Relaxed structures: InAl2BP4

In InAl2BP4, one Al atom in 8 (site 1 of 2) was replaced by Si, Ga or Sn. All runs used one cell of 32 atoms, in which the atoms and the lattice relaxed.

InAl2BP4 (R3m), relaxed in r2SCAN+rVV10 (our DFT code):
{"group": "R3m", "cell": {"a": 3.777, "c": 37.809}, "sites": [["Al", "3a", 0, 0, 0.5038], ["Al", "3a", 0, 0, 0.7526], ["B", "3a", 0, 0, 0.2451], ["In", "3a", 0, 0, 0.9948], ["P", "3a", 0, 0, 0.1931], ["P", "3a", 0, 0, 0.4416], ["P", "3a", 0, 0, 0.691], ["P", "3a", 0, 0, 0.9279]]}

InAl2BP4 (R3m), relaxed in OFR2 (VASP):
{"group": "R3m", "cell": {"a": 3.777, "c": 37.766}, "sites": [["Al", "3a", 0, 0, 0.5038], ["Al", "3a", 0, 0, 0.7527], ["B", "3a", 0, 0, 0.2452], ["In", "3a", 0, 0, 0.9949], ["P", "3a", 0, 0, 0.193], ["P", "3a", 0, 0, 0.4416], ["P", "3a", 0, 0, 0.691], ["P", "3a", 0, 0, 0.9279]]}

InAl2BP4 (R3m), relaxed in r2SCAN0+SOC (our DFT code):
{"group": "R3m", "cell": {"a": 3.769, "c": 37.72}, "sites": [["Al", "3a", 0, 0, 0.5038], ["Al", "3a", 0, 0, 0.7525], ["B", "3a", 0, 0, 0.2452], ["In", "3a", 0, 0, 0.9949], ["P", "3a", 0, 0, 0.1931], ["P", "3a", 0, 0, 0.4416], ["P", "3a", 0, 0, 0.6908], ["P", "3a", 0, 0, 0.928]]}

InAl2BP4 (R3m), relaxed in HSE06 (VASP):
{"group": "R3m", "cell": {"a": 3.775, "c": 37.794}, "sites": [["Al", "3a", 0, 0, 0.2474], ["Al", "3a", 0, 0, 0.4961], ["B", "3a", 0, 0, 0.7549], ["In", "3a", 0, 0, 0.0052], ["P", "3a", 0, 0, 0.0722], ["P", "3a", 0, 0, 0.3091], ["P", "3a", 0, 0, 0.5583], ["P", "3a", 0, 0, 0.8068]]}

Si substituting for Al (site 1 of 2) in InAl2BP4 (R3m), 1 in 8, relaxed in r2SCAN (our DFT code):
{"group": "R3m", "cell": {"a": 7.557, "c": 37.678}, "sites": [["Al", "3a", 0, 0, 0.5043], ["Al", "9b", 0.0021, 0.5011, 0.5046], ["Al", "9b", 0.1686, 0.3373, 0.0853], ["B", "3a", 0, 0, 0.2453], ["B", "9b", 0.0021, 0.501, 0.2455], ["In", "3a", 0, 0, 0.9936], ["In", "9b", 0.1671, 0.3343, 0.3281], ["P", "3a", 0, 0, 0.1926], ["P", "3a", 0, 0, 0.4419], ["P", "3a", 0, 0, 0.694], ["P", "3a", 0, 0, 0.9271], ["P", "9b", 0.0007, 0.5003, 0.1932], ["P", "9b", 0.0015, 0.5008, 0.6907], ["P", "9b", 0.0065, 0.5032, 0.4412], ["P", "9b", 0.1686, 0.3371, 0.2609], ["Si", "3a", 0, 0, 0.7531]]}

Si substituting for Al (site 1 of 2) in InAl2BP4 (R3m), 1 in 8, relaxed in PBEsol (our DFT code):
{"group": "R3m", "cell": {"a": 7.512, "c": 37.639}, "sites": [["Al", "3a", 0, 0, 0.5045], ["Al", "9b", 0.0021, 0.501, 0.5046], ["Al", "9b", 0.1687, 0.3374, 0.085], ["B", "3a", 0, 0, 0.2457], ["B", "9b", 0.0013, 0.5006, 0.2458], ["In", "3a", 0, 0, 0.9931], ["In", "9b", 0.1673, 0.3346, 0.3277], ["P", "3a", 0, 0, 0.1931], ["P", "3a", 0, 0, 0.4421], ["P", "3a", 0, 0, 0.6939], ["P", "3a", 0, 0, 0.9268], ["P", "9b", 0.0006, 0.5003, 0.1937], ["P", "9b", 0.0017, 0.5008, 0.6904], ["P", "9b", 0.0063, 0.5032, 0.4413], ["P", "9b", 0.1683, 0.3366, 0.2607], ["Si", "3a", 0, 0, 0.753]]}

Si substituting for Al (site 1 of 2) in InAl2BP4 (R3m), 1 in 8, relaxed in r2SCAN+rVV10 (our DFT code):
{"group": "R3m", "cell": {"a": 7.535, "c": 37.631}, "sites": [["Al", "3a", 0, 0, 0.5044], ["Al", "9b", 0.0021, 0.5011, 0.5045], ["Al", "9b", 0.1687, 0.3373, 0.0852], ["B", "3a", 0, 0, 0.2454], ["B", "9b", 0.0017, 0.5008, 0.2456], ["In", "3a", 0, 0, 0.9935], ["In", "9b", 0.1672, 0.3344, 0.328], ["P", "3a", 0, 0, 0.1926], ["P", "3a", 0, 0, 0.442], ["P", "3a", 0, 0, 0.694], ["P", "3a", 0, 0, 0.9271], ["P", "9b", 0.0006, 0.5003, 0.1933], ["P", "9b", 0.0015, 0.5008, 0.6907], ["P", "9b", 0.0065, 0.5032, 0.4412], ["P", "9b", 0.1684, 0.3368, 0.2609], ["Si", "3a", 0, 0, 0.7531]]}

Si substituting for Al (site 1 of 2) in InAl2BP4 (R3m), 1 in 8, relaxed in OFR2 (VASP):
{"group": "R3m", "cell": {"a": 7.537, "c": 37.593}, "sites": [["Al", "3a", 0, 0, 0.4957], ["Al", "9b", 0.004, 0.502, 0.2482], ["Al", "9b", 0.1677, 0.3353, 0.8287], ["B", "3a", 0, 0, 0.7545], ["B", "9b", 0.1677, 0.3354, 0.0877], ["In", "3a", 0, 0, 0.0066], ["In", "9b", 0.001, 0.5005, 0.0053], ["P", "3a", 0, 0, 0.073], ["P", "3a", 0, 0, 0.3061], ["P", "3a", 0, 0, 0.5581], ["P", "3a", 0, 0, 0.8074], ["P", "9b", 0.0038, 0.5019, 0.0724], ["P", "9b", 0.167, 0.3341, 0.1401], ["P", "9b", 0.1675, 0.3351, 0.6428], ["P", "9b", 0.1696, 0.3392, 0.8921], ["Si", "3a", 0, 0, 0.2468]]}

Ga substituting for Al (site 1 of 2) in InAl2BP4 (R3m), 1 in 8, relaxed in r2SCAN (our DFT code):
{"group": "R3m", "cell": {"a": 7.574, "c": 37.844}, "sites": [["Al", "3a", 0, 0, 0.5038], ["Al", "9b", 0.0003, 0.5001, 0.5038], ["Al", "9b", 0.1668, 0.3336, 0.086], ["B", "3a", 0, 0, 0.2449], ["B", "9b", 0.1667, 0.3334, 0.5783], ["Ga", "3a", 0, 0, 0.7526], ["In", "3a", 0, 0, 0.995], ["In", "9b", 0.0001, 0.5, 0.995], ["P", "3a", 0, 0, 0.1929], ["P", "3a", 0, 0, 0.4416], ["P", "3a", 0, 0, 0.691], ["P", "3a", 0, 0, 0.928], ["P", "9b", 0, 0.5, 0.6911], ["P", "9b", 0.1667, 0.3334, 0.5264], ["P", "9b", 0.1667, 0.3334, 0.2613], ["P", "9b", 0.1667, 0.3334, 0.7749]]}

Ga substituting for Al (site 1 of 2) in InAl2BP4 (R3m), 1 in 8, relaxed in PBEsol (our DFT code):
{"group": "R3m", "cell": {"a": 7.532, "c": 37.79}, "sites": [["Al", "3a", 0, 0, 0.5039], ["Al", "9b", 0.0003, 0.5001, 0.5038], ["Al", "9b", 0.1668, 0.3335, 0.0858], ["B", "3a", 0, 0, 0.2453], ["B", "9b", 0, 0.5, 0.2454], ["Ga", "3a", 0, 0, 0.7524], ["In", "3a", 0, 0, 0.9946], ["In", "9b", 0.1667, 0.3334, 0.328], ["P", "3a", 0, 0, 0.1934], ["P", "3a", 0, 0, 0.4417], ["P", "3a", 0, 0, 0.6909], ["P", "3a", 0, 0, 0.9278], ["P", "9b", 0.0001, 0.5, 0.6909], ["P", "9b", 0.0002, 0.5001, 0.4416], ["P", "9b", 0.1667, 0.3333, 0.5268], ["P", "9b", 0.1667, 0.3335, 0.2611]]}

Ga substituting for Al (site 1 of 2) in InAl2BP4 (R3m), 1 in 8, relaxed in r2SCAN+rVV10 (our DFT code):
{"group": "R3m", "cell": {"a": 7.552, "c": 37.792}, "sites": [["Al", "3a", 0, 0, 0.5038], ["Al", "9b", 0.0003, 0.5001, 0.5037], ["Al", "9b", 0.1668, 0.3336, 0.0859], ["B", "3a", 0, 0, 0.2451], ["B", "9b", 0.1667, 0.3333, 0.5784], ["Ga", "3a", 0, 0, 0.7526], ["In", "3a", 0, 0, 0.9949], ["In", "9b", 0, 0.5, 0.9949], ["P", "3a", 0, 0, 0.193], ["P", "3a", 0, 0, 0.4417], ["P", "3a", 0, 0, 0.691], ["P", "3a", 0, 0, 0.928], ["P", "9b", 0, 0.5, 0.4416], ["P", "9b", 0.0001, 0.5, 0.6911], ["P", "9b", "1/6", 0.3333, 0.5264], ["P", "9b", 0.1667, 0.3334, 0.2613]]}

Ga substituting for Al (site 1 of 2) in InAl2BP4 (R3m), 1 in 8, relaxed in OFR2 (VASP):
{"group": "R3m", "cell": {"a": 7.553, "c": 37.748}, "sites": [["Al", "3a", 0, 0, 0.4962], ["Al", "9b", 0.0002, 0.5001, 0.2473], ["Al", "9b", 0.1668, 0.3337, 0.8296], ["B", "3a", 0, 0, 0.7549], ["B", "9b", 0, 0.5, 0.7548], ["Ga", "3a", 0, 0, 0.2475], ["In", "3a", 0, 0, 0.0051], ["In", "9b", 0.1668, 0.3335, 0.3384], ["P", "3a", 0, 0, 0.072], ["P", "3a", 0, 0, 0.309], ["P", "3a", 0, 0, 0.5584], ["P", "3a", 0, 0, 0.8071], ["P", "9b", 0, 0.5, 0.807], ["P", "9b", 0, 0.5, 0.072], ["P", "9b", 0.1667, 0.3334, 0.6423], ["P", "9b", 0.1668, 0.3336, 0.8918]]}

Ga substituting for Al (site 1 of 2) in InAl2BP4 (R3m), 1 in 8, relaxed in r2SCAN0+SOC (our DFT code):
{"group": "R3m", "cell": {"a": 7.537, "c": 37.705}, "sites": [["Al", "3a", 0, 0, 0.4962], ["Al", "9b", 0.0002, 0.5001, 0.2475], ["Al", "9b", 0.1668, 0.3336, 0.8295], ["B", "3a", 0, 0, 0.7549], ["B", "9b", 0.0001, 0.5, 0.7548], ["Ga", "3a", 0, 0, 0.2474], ["In", "3a", 0, 0, 0.0051], ["In", "9b", 0, 0.5, 0.005], ["P", "3a", 0, 0, 0.0719], ["P", "3a", 0, 0, 0.3091], ["P", "3a", 0, 0, 0.5584], ["P", "3a", 0, 0, 0.807], ["P", "9b", 0, 0.5, 0.8069], ["P", "9b", 0, 0.5, 0.072], ["P", "9b", 0.0001, 0.5, 0.5585], ["P", "9b", 0.1667, 0.3334, 0.6425]]}

Ga substituting for Al (site 1 of 2) in InAl2BP4 (R3m), 1 in 8, relaxed in HSE06 (VASP):
{"group": "R3m", "cell": {"a": 7.551, "c": 37.786}, "sites": [["Al", "3a", 0, 0, 0.4961], ["Al", "9b", 0.0002, 0.5001, 0.2474], ["Al", "9b", 0.1667, 0.3335, 0.8295], ["B", "3a", 0, 0, 0.7549], ["B", "9b", 0, 0.5, 0.7549], ["Ga", "3a", 0, 0, 0.2474], ["In", "3a", 0, 0, 0.0051], ["In", "9b", 0.1667, 0.3335, 0.3385], ["P", "3a", 0, 0, 0.0722], ["P", "3a", 0, 0, 0.3092], ["P", "3a", 0, 0, 0.5583], ["P", "3a", 0, 0, 0.8069], ["P", "9b", 0, 0.5, 0.8068], ["P", "9b", 0.0005, 0.5002, 0.5584], ["P", "9b", 0.1667, 0.3333, 0.4055], ["P", "9b", 0.1667, 0.3334, 0.6424]]}

Sn substituting for Al (site 1 of 2) in InAl2BP4 (R3m), 1 in 8, relaxed in r2SCAN (our DFT code):
{"group": "R3m", "cell": {"a": 7.621, "c": 37.948}, "sites": [["Al", "3a", 0, 0, 0.5052], ["Al", "9b", 0.167, 0.334, 0.839], ["Al", "9b", 0.1689, 0.3378, 0.0857], ["B", "3a", 0, 0, 0.2453], ["B", "9b", 0.1698, 0.3396, 0.5788], ["In", "3a", 0, 0, 0.9944], ["In", "9b", 0.0099, 0.505, 0.9935], ["P", "3a", 0, 0, 0.1934], ["P", "3a", 0, 0, 0.4425], ["P", "3a", 0, 0, 0.6859], ["P", "3a", 0, 0, 0.9275], ["P", "9b", 0.0011, 0.5006, 0.6912], ["P", "9b", 0.0052, 0.5026, 0.9271], ["P", "9b", 0.1669, 0.3338, 0.5267], ["P", "9b", 0.1749, 0.3498, 0.7764], ["Sn", "3a", 0, 0, 0.7512]]}

Sn substituting for Al (site 1 of 2) in InAl2BP4 (R3m), 1 in 8, relaxed in PBEsol (our DFT code):
{"group": "R3m", "cell": {"a": 7.573, "c": 37.905}, "sites": [["Al", "3a", 0, 0, 0.5052], ["Al", "9b", 0.1668, 0.3336, 0.8391], ["Al", "9b", 0.1691, 0.3383, 0.0854], ["B", "3a", 0, 0, 0.2455], ["B", "9b", 0.1688, 0.3376, 0.5792], ["In", "3a", 0, 0, 0.9939], ["In", "9b", 0.01, 0.505, 0.9931], ["P", "3a", 0, 0, 0.1938], ["P", "3a", 0, 0, 0.4427], ["P", "3a", 0, 0, 0.6857], ["P", "3a", 0, 0, 0.9272], ["P", "9b", 0.0015, 0.5007, 0.6909], ["P", "9b", 0.0037, 0.5018, 0.9269], ["P", "9b", 0.1667, 0.3335, 0.5272], ["P", "9b", 0.1752, 0.3504, 0.7765], ["Sn", "3a", 0, 0, 0.7511]]}

Sn substituting for Al (site 1 of 2) in InAl2BP4 (R3m), 1 in 8, relaxed in r2SCAN+rVV10 (our DFT code):
{"group": "R3m", "cell": {"a": 7.597, "c": 37.899}, "sites": [["Al", "3a", 0, 0, 0.5052], ["Al", "9b", 0.1669, 0.3337, 0.8389], ["Al", "9b", 0.169, 0.3379, 0.0857], ["B", "3a", 0, 0, 0.2453], ["B", "9b", 0.1696, 0.3393, 0.5789], ["In", "3a", 0, 0, 0.9943], ["In", "9b", 0.0104, 0.5052, 0.9934], ["P", "3a", 0, 0, 0.1934], ["P", "3a", 0, 0, 0.4426], ["P", "3a", 0, 0, 0.6857], ["P", "3a", 0, 0, 0.9275], ["P", "9b", 0.0013, 0.5006, 0.6912], ["P", "9b", 0.0049, 0.5025, 0.9271], ["P", "9b", 0.1669, 0.3338, 0.5268], ["P", "9b", 0.1747, 0.3493, 0.7764], ["Sn", "3a", 0, 0, 0.751]]}

Sn substituting for Al (site 1 of 2) in InAl2BP4 (R3m), 1 in 8, relaxed in OFR2 (VASP):
{"group": "R3m", "cell": {"a": 7.599, "c": 37.856}, "sites": [["Al", "3a", 0, 0, 0.4947], ["Al", "9b", 0.0004, 0.5002, 0.4944], ["Al", "9b", 0.0047, 0.5023, 0.2476], ["B", "3a", 0, 0, 0.7546], ["B", "9b", 0.006, 0.503, 0.7543], ["In", "3a", 0, 0, 0.0056], ["In", "9b", 0.1719, 0.3438, 0.34], ["P", "3a", 0, 0, 0.0725], ["P", "3a", 0, 0, 0.3144], ["P", "3a", 0, 0, 0.5574], ["P", "3a", 0, 0, 0.8067], ["P", "9b", 0.0005, 0.5002, 0.8066], ["P", "9b", 0.0163, 0.5082, 0.5569], ["P", "9b", 0.1673, 0.3346, 0.6422], ["P", "9b", 0.1692, 0.3383, 0.4063], ["Sn", "3a", 0, 0, 0.249]]}
